Relaxed structures: RbNbI5Cl

In RbNbI5Cl, every Rb atom was replaced by Na, K or Cs. Each began in the structure of RbNbI5Cl, and the atoms and the lattice relaxed within its symmetry.

RbNbI5Cl (P1), relaxed in PBEsol (VASP):
8
Lattice="5.3724 3.2007 3.0315 -5.3387 2.973 3.23 -0.1912 -6.0545 3.0024" pbc="T T T"
I -0.779 -2.108 3.115
I 2.143 0.481 3.082
I -1.584 1.663 3.065
Rb -5.238 2.884 3.194
Nb -0.042 0.024 4.66
Cl 1.178 -1.396 6.066
I 0.686 2.193 6.205
I -2.255 -0.351 6.266

CsNbI5Cl (P1), held on the lattice of RbNbI5Cl, relaxed in PBEsol (VASP):
8
Lattice="5.3756 3.1928 3.0317 -5.3432 2.9814 3.2159 -0.178 -6.0629 3.0035" pbc="T T T"
I -0.76 -2.114 3.113
I 2.182 0.439 3.106
I -1.544 1.672 3.054
Nb -0.03 0.02 4.657
Cl 1.164 -1.401 6.088
I -2.277 -0.36 6.21
I 0.7 2.194 6.175
Cs 0.09 6.114 6.224
